Relaxed structures: GaSbSe3

Biaxial strain was applied to a sheet of GaSbSe3 in its plane. Positive strain is tensile. Only the atoms relaxed in the strained cells.

A sheet of GaSbSe3, relaxed in PBE (GPAW):
10
Lattice="5.7194 0 0 0 3.8538 0 0 0 21.2352" pbc="T T F"
Sb 0 1.927 6.503
Se 2.86 1.927 6.824
Se 0 0 8.409
Ga 2.86 0 8.62
Se 0 1.927 10.618
Se 2.86 1.927 10.618
Ga 2.86 0 12.616
Se 0 0 12.826
Se 2.86 1.927 14.411
Sb 0 1.927 14.733

A sheet of GaSbSe3, relaxed in r2SCAN (VASP):
10
Lattice="5.6845 0 0 0 3.8164 0 0 0 21.2352" pbc="T T F"
Sb 0 1.908 6.511
Se 2.842 1.908 6.883
Se 0 0 8.407
Ga 2.842 0 8.648
Se 0 1.908 10.618
Se 2.842 1.908 10.618
Ga 2.842 0 12.587
Se 0 0 12.829
Se 2.842 1.908 14.352
Sb 0 1.908 14.724

A sheet of GaSbSe3, +1% biaxial strain in its plane, relaxed in PBE (GPAW):
10
Lattice="5.7767 0 0 0 3.8924 0 0 0 21.2352" pbc="T T F"
Sb 0 1.946 6.527
Se 2.888 1.946 6.835
Se 0 0 8.419
Ga 2.888 0 8.62
Se 0 1.946 10.618
Se 2.888 1.946 10.618
Ga 2.888 0 12.615
Se 0 0 12.816
Se 2.888 1.946 14.4
Sb 0 1.946 14.708

A sheet of GaSbSe3, +2% biaxial strain in its plane, relaxed in PBE (GPAW):
10
Lattice="5.8338 0 0 0 3.9309 0 0 0 21.2352" pbc="T T F"
Sb 0 1.965 6.551
Se 2.917 1.965 6.846
Se 0 0 8.428
Ga 2.917 0 8.62
Se 0 1.965 10.618
Se 2.917 1.965 10.618
Ga 2.917 0 12.615
Se 0 0 12.807
Se 2.917 1.965 14.389
Sb 0 1.965 14.684

A sheet of GaSbSe3, +3% biaxial strain in its plane, relaxed in PBE (GPAW):
10
Lattice="5.891 0 0 0 3.9695 0 0 0 21.2352" pbc="T T F"
Sb 0 1.985 6.574
Se 2.946 1.985 6.856
Se 0 0 8.436
Ga 2.946 0 8.62
Se 0 1.985 10.618
Se 2.946 1.985 10.618
Ga 2.946 0 12.615
Se 0 0 12.799
Se 2.946 1.985 14.379
Sb 0 1.985 14.661

A sheet of GaSbSe3, +3% biaxial strain in its plane, relaxed in r2SCAN (VASP):
10
Lattice="5.8551 0 0 0 3.932 0 0 0 21.2352" pbc="T T F"
Sb 0 1.966 6.579
Se 2.928 1.966 6.91
Se 0 0 8.429
Ga 2.928 0 8.643
Se 0 1.966 10.618
Se 2.928 1.966 10.618
Ga 2.928 0 12.592
Se 0 0 12.806
Se 2.928 1.966 14.325
Sb 0 1.966 14.657
